Crystal record: CsKScBiTe4 (P2/m)

This crystal was built from K2ScBiTe4 (P2/m) by replacing 50% of the K by Cs in an ordered pattern.

r2SCAN: meta-GGA DFT (our DFT code), gave the structure
HSE06: hybrid DFT (VASP), relaxed for itself
PBEsol: plane-wave DFT (our DFT code), relaxed for itself
PET-MAD-S 1.6: machine-learned potential, relaxed for itself

Computing times, on virtual CPUs of a shared AMD EPYC server
Method | k-points | One run
r2SCAN (our DFT code) | 3×6×3 | 46 s on 1 CPU
PBEsol (our DFT code) | 3×6×3 | 33 s on 1 CPU
mBEEF (VASP) | 3×6×3 | not given
SCAN (GPAW) | 3×6×3 | not given
DD-r2SCANH (VASP) | 2×3×2 | not given
HSE06 (VASP) | 2×4×2 | not given
PET-MAD-S 1.6 | n/a | under 1 s on 1 CPU
One run is the wall time to compute the 8-atom cell from scratch, at fixed geometry with those k-points, plus any analysis of its bands, orbitals and charges, which differs between methods. One run of DD-r2SCANH (VASP) leaves out the run for its permittivity. Semilocal runs correct the energies, forces and stresses of HSE06 (VASP) for a coarse k-mesh, and a single run's time leaves them out.

Spin-orbit coupling is left out of the properties listed below, though the crystal holds Bi and Te. The HSE06 k-mesh is coarse, which can put its gap about 0.05 eV off.

The crystal is monoclinic (P2/m). Its primitive cell in extended XYZ format, in Å:
8
Lattice="7.8276 0 0.0005 0 4.4482 0 -2.5271 0 8.5203" pbc="T T T"
Cs 0 0 0
K 3.914 2.224 0
Sc 2.65 0 4.26
Te 0.214 0 5.958
Te 5.087 0 2.563
Te 1.47 2.224 2.65
Te 3.83 2.224 5.87
Bi -1.264 2.224 4.26

Cs has 6 Te at 3.75 to 3.76 Å; K has 6 Te at 3.59 to 3.60 Å; Sc has 6 Te at 2.97 to 2.99 Å.

At 0 K, r2SCAN finds no imaginary vibration at the zone centre.

Band gap (eV): r2SCAN gives 1.73, HSE06 gives 1.97, PBEsol gives 1.42
Formation energy (eV/atom): r2SCAN gives −1.103, HSE06 gives −1.061, PBEsol gives −0.921, PET-MAD-S 1.6 gives −1.120
Volume per atom (Å³): r2SCAN gives 37.08, HSE06 gives 36.83, PBEsol gives 35.58, PET-MAD-S 1.6 gives 36.83
Mean static permittivity: r2SCAN gives 21.0, PBEsol gives 20.9
Bulk modulus (GPa): PBEsol gives 30, PET-MAD-S 1.6 gives 29
Harmonic-mean hole mass (m_e): r2SCAN gives 0.79, HSE06 gives 0.76, PBEsol gives 0.55
Long-wavelength refractive index: r2SCAN gives 2.90, PBEsol gives 3.14

In r2SCAN the valence edge is mainly Te p.